Relaxed structures: In2Ga5As5Sb2

In In2Ga5As5Sb2, every As atom was replaced by N or P. Each began in the structure of In2Ga5As5Sb2, and the atoms and the lattice relaxed within its symmetry.

In2Ga5N5Sb2 (R3m), unstable to distortion according to a learned potential, relaxed in PBEsol (VASP):
{"group": "R3m", "cell": {"a": 3.319, "c": 71.521}, "sites": [["Ga", "3a", 0, 0, 0.157], ["Ga", "3a", 0, 0, 0.2703], ["Ga", "3a", 0, 0, 0.7091], ["Ga", "3a", 0, 0, 0.8594], ["Ga", "3a", 0, 0, 0.9728], ["In", "3a", 0, 0, 0.4512], ["In", "3a", 0, 0, 0.5648], ["N", "3a", 0, 0, 0.1302], ["N", "3a", 0, 0, 0.2436], ["N", "3a", 0, 0, 0.5346], ["N", "3a", 0, 0, 0.8323], ["N", "3a", 0, 0, 0.9456], ["Sb", "3a", 0, 0, 0.4111], ["Sb", "3a", 0, 0, 0.6681]]}

In2Ga5P5Sb2 (R3m), relaxed in PBEsol (VASP):
{"group": "R3m", "cell": {"a": 4.073, "c": 69.953}, "sites": [["Ga", "3a", 0, 0, 0.0063], ["Ga", "3a", 0, 0, 0.1425], ["Ga", "3a", 0, 0, 0.2874], ["Ga", "3a", 0, 0, 0.7164], ["Ga", "3a", 0, 0, 0.8527], ["In", "3a", 0, 0, 0.4295], ["In", "3a", 0, 0, 0.5659], ["P", "3a", 0, 0, 0.0397], ["P", "3a", 0, 0, 0.1763], ["P", "3a", 0, 0, 0.4659], ["P", "3a", 0, 0, 0.75], ["P", "3a", 0, 0, 0.8865], ["Sb", "3a", 0, 0, 0.3248], ["Sb", "3a", 0, 0, 0.6061]]}

In2Ga5P5Sb2 (R3m), held on the lattice of In2Ga5As5Sb2, relaxed in r2SCAN (VASP):
{"group": "R3m", "cell": {"a": 4.196, "c": 72.013}, "sites": [["Ga", "3a", 0, 0, 0.147], ["Ga", "3a", 0, 0, 0.2835], ["Ga", "3a", 0, 0, 0.7126], ["Ga", "3a", 0, 0, 0.8574], ["Ga", "3a", 0, 0, 0.994], ["In", "3a", 0, 0, 0.4341], ["In", "3a", 0, 0, 0.5707], ["P", "3a", 0, 0, 0.1134], ["P", "3a", 0, 0, 0.2501], ["P", "3a", 0, 0, 0.5344], ["P", "3a", 0, 0, 0.8238], ["P", "3a", 0, 0, 0.9606], ["Sb", "3a", 0, 0, 0.3935], ["Sb", "3a", 0, 0, 0.675]]}

In2Ga5P5Sb2 (R3m), held on the lattice of In2Ga5As5Sb2, relaxed in PBEsol (VASP):
{"group": "R3m", "cell": {"a": 4.187, "c": 71.808}, "sites": [["Ga", "3a", 0, 0, 0.1472], ["Ga", "3a", 0, 0, 0.2834], ["Ga", "3a", 0, 0, 0.7126], ["Ga", "3a", 0, 0, 0.8575], ["Ga", "3a", 0, 0, 0.9938], ["In", "3a", 0, 0, 0.4343], ["In", "3a", 0, 0, 0.5706], ["P", "3a", 0, 0, 0.1135], ["P", "3a", 0, 0, 0.25], ["P", "3a", 0, 0, 0.5343], ["P", "3a", 0, 0, 0.8238], ["P", "3a", 0, 0, 0.9604], ["Sb", "3a", 0, 0, 0.3936], ["Sb", "3a", 0, 0, 0.675]]}
